Crystal record: SnGeSb4Se8 (P2/m)

This crystal was modelled from GeSb2Te4 (R-3m) by replacing 50% of the Ge by Sn in an ordered pattern, then replacing Te by Se.

We optimised the atoms and lattice with plane-wave r2SCAN in VASP, keeping the symmetry. For comparison we relaxed it with PBE (VASP) and the machine-learned potential PET-OMat-S.

Computing times, on virtual CPUs of a shared server
Method | k-points | One run
r2SCAN (VASP) | 7×4×2 | not given
r2SCAN (GPAW) | 7×4×2 | 4.3 min on 8 CPUs
PBE (VASP) | 7×4×2 | not given
rSCAN (VASP) | 7×4×2 | not given
PET-OMat-S | n/a | under 1 s on 1 CPU
One run is the wall time to compute the 14-atom cell from scratch, at fixed geometry with those k-points, plus any analysis of its bands, orbitals and charges, which differs between methods.

A machine-learned potential finds that this structure, once disturbed, distorts and gains at least 20 meV per atom. The density of states is a broadened average over interpolated bands, and can be 20% or more from the value at the Fermi level itself. The k-mesh alone can make changes of about 3% in the density of states, so its trend here is hardly resolved.

Method | Formation energy (eV/atom) | Volume per atom (Å³) | Density of states within 0.4 eV of E_F (states/eV per atom)
r2SCAN | −0.060 | 26.29 | 0.38
PBE | −0.064 | 25.93 | 0.44
PET-OMat-S | −0.070 | 25.95 | n/a

It has no band gap in r2SCAN.

At 0 K, PET-OMat-S finds it unstable, with imaginary vibration at the zone centre (down to 38i cm⁻¹).

The crystal is monoclinic, P2/m (No. 10), with a = 7.074 Å, b = 4.003 Å, c = 13.126 Å, β = 98.0°. Its sites are Sn 1a (0, 0, 0); Ge 1e (1/2, 1/2, 0); Sb 2m (0.131, 0, 0.4080), 2n (0.328, 1/2, 0.5641); Se 2n (0.118, 1/2, 0.7114), 2m (0.431, 0, 0.3234), 2m (0.686, 0, 0.1118), 2n (0.192, 1/2, 0.1155).